Tetragonal Ba6InGaO10 from first principles

Ba6InGaO10 was derived from Ba3GaO5 (I4/mcm) by replacing 50% of the Ga by In in an ordered pattern.

Method
Our DFT code relaxed the cell in r2SCAN, with our DFT code's soft PAW datasets, plane waves to 500 eV, Gaussian smearing of 0.1 eV. A copy was also relaxed with the hybrid HSE06 (our DFT code), PBEsol (our DFT code) and the machine-learned potential MACE-MPA-0.

Computing times, on virtual CPUs of a shared AMD EPYC server
Method | k-points | One run
r2SCAN (our DFT code) | 6×6×6 | 2.3 min on 1 CPU
PBEsol (our DFT code) | 6×6×6 | 73 s on 1 CPU
LAK (VASP) | 6×6×6 | not given
SCAN+rVV10 (VASP) | 6×6×6 | not given
HSE06 (our DFT code) | 6×6×6 | 78 s on 12 CPUs
MACE-MPA-0 | n/a | under 1 s on 1 CPU
One run is the wall time to compute the 18-atom cell from scratch, at fixed geometry with those k-points, plus any analysis of its bands, orbitals and charges, which differs between methods.

HSE06 tends to make a metal's bands too wide and its moments too large, so a GGA is often nearer to measurement. The density of states is a broadened average over interpolated bands, and can be 20% or more from the value at the Fermi level itself. The k-mesh alone can make changes of about 3% in the density of states, so its trend here is hardly resolved.

Structure
data_Ba6InGaO10
_symmetry_space_group_name_H-M 'I-42m'
_symmetry_Int_Tables_number 121
_cell_length_a 7.243
_cell_length_b 7.243
_cell_length_c 12.176
_cell_angle_alpha 90
_cell_angle_beta 90
_cell_angle_gamma 90
loop_
_atom_site_label
_atom_site_fract_x
_atom_site_fract_y
_atom_site_fract_z
O1 0 0.5 0.25
O2 0.348 0.348 0.1067
O3 0.1399 0.8601 0.0975
In1 0 0 0.5
Ga1 0 0 0
Ba1 0 0.5 0
Ba2 0.1723 0.1723 0.2498

Stability
At 0 K, r2SCAN finds it unstable, with imaginary vibration at the zone centre (down to 33i cm⁻¹).

Properties
Method | Formation energy (eV/atom) | Volume per atom (Å³) | Density of states within 0.4 eV of E_F (states/eV per atom)
r2SCAN | −2.396 | 17.74 | 1.08
HSE06 | −2.121 | 17.70 | 0.78
PBEsol | −2.252 | 17.19 | 1.05
MACE-MPA-0 | −2.316 | 18.71 | n/a

It has no band gap in r2SCAN, and the states at the Fermi level are mainly O p. It has none in HSE06 either.